Relaxed structures: Cr3TaCN3

A uniaxial stress strained Cr3TaCN3 along [0001]. Positive strain is tensile. The atoms and the rest of the lattice relaxed, so that the only stress is the imposed one.

Cr3TaCN3 (P3m1), relaxed in r2SCAN:
{"group": "P3m1", "cell": {"a": 2.784, "c": 10.573}, "sites": [["C", "1b", "1/3", "2/3", 0.3945], ["Cr", "1a", 0, 0, 0.5102], ["Cr", "1a", 0, 0, 0.7508], ["Cr", "1a", 0, 0, 0.9885], ["N", "1b", "1/3", "2/3", 0.1061], ["N", "1c", "2/3", "1/3", 0.6338], ["N", "1c", "2/3", "1/3", 0.8683], ["Ta", "1a", 0, 0, 0.248]]}

Cr3TaCN3 (P3m1), -1.6% uniaxial strain along [0001], relaxed in PBEsol:
{"group": "P3m1", "cell": {"a": 2.773, "c": 10.389}, "sites": [["C", "1b", "1/3", "2/3", 0.394], ["Cr", "1a", 0, 0, 0.5107], ["Cr", "1a", 0, 0, 0.7507], ["Cr", "1a", 0, 0, 0.9881], ["N", "1b", "1/3", "2/3", 0.1062], ["N", "1c", "2/3", "1/3", 0.6335], ["N", "1c", "2/3", "1/3", 0.8689], ["Ta", "1a", 0, 0, 0.248]]}

Cr3TaCN3 (P3m1), -0.8% uniaxial strain along [0001], relaxed in PBEsol:
{"group": "P3m1", "cell": {"a": 2.767, "c": 10.473}, "sites": [["C", "1b", "1/3", "2/3", 0.3941], ["Cr", "1a", 0, 0, 0.5106], ["Cr", "1a", 0, 0, 0.7507], ["Cr", "1a", 0, 0, 0.9881], ["N", "1b", "1/3", "2/3", 0.1061], ["N", "1c", "2/3", "1/3", 0.6338], ["N", "1c", "2/3", "1/3", 0.8687], ["Ta", "1a", 0, 0, 0.2479]]}

Cr3TaCN3 (P3m1), +0.8% uniaxial strain along [0001], relaxed in PBEsol:
{"group": "P3m1", "cell": {"a": 2.756, "c": 10.642}, "sites": [["C", "1b", "1/3", "2/3", 0.3944], ["Cr", "1a", 0, 0, 0.5105], ["Cr", "1a", 0, 0, 0.7507], ["Cr", "1a", 0, 0, 0.9881], ["N", "1b", "1/3", "2/3", 0.1058], ["N", "1c", "2/3", "1/3", 0.6344], ["N", "1c", "2/3", "1/3", 0.8683], ["Ta", "1a", 0, 0, 0.2477]]}

Cr3TaCN3 (P3m1), +1.6% uniaxial strain along [0001], relaxed in PBEsol:
{"group": "P3m1", "cell": {"a": 2.75, "c": 10.727}, "sites": [["C", "1b", "1/3", "2/3", 0.3946], ["Cr", "1a", 0, 0, 0.5105], ["Cr", "1a", 0, 0, 0.7507], ["Cr", "1a", 0, 0, 0.9882], ["N", "1b", "1/3", "2/3", 0.1057], ["N", "1c", "2/3", "1/3", 0.6347], ["N", "1c", "2/3", "1/3", 0.8681], ["Ta", "1a", 0, 0, 0.2476]]}

Cr3TaCN3 (P3m1), +1.6% uniaxial strain along [0001], relaxed in r2SCAN:
{"group": "P3m1", "cell": {"a": 2.773, "c": 10.742}, "sites": [["C", "1b", "1/3", "2/3", 0.3948], ["Cr", "1a", 0, 0, 0.51], ["Cr", "1a", 0, 0, 0.7508], ["Cr", "1a", 0, 0, 0.9885], ["N", "1b", "1/3", "2/3", 0.1058], ["N", "1c", "2/3", "1/3", 0.6344], ["N", "1c", "2/3", "1/3", 0.8678], ["Ta", "1a", 0, 0, 0.2478]]}

Cr3TaCN3 (P3m1), +1.6% uniaxial strain along [0001], other dimensions held, relaxed in PBEsol:
{"group": "P3m1", "cell": {"a": 2.761, "c": 10.727}, "sites": [["C", "1b", "1/3", "2/3", 0.3945], ["Cr", "1a", 0, 0, 0.5103], ["Cr", "1a", 0, 0, 0.7507], ["Cr", "1a", 0, 0, 0.9882], ["N", "1b", "1/3", "2/3", 0.1059], ["N", "1c", "2/3", "1/3", 0.6347], ["N", "1c", "2/3", "1/3", 0.8682], ["Ta", "1a", 0, 0, 0.2476]]}
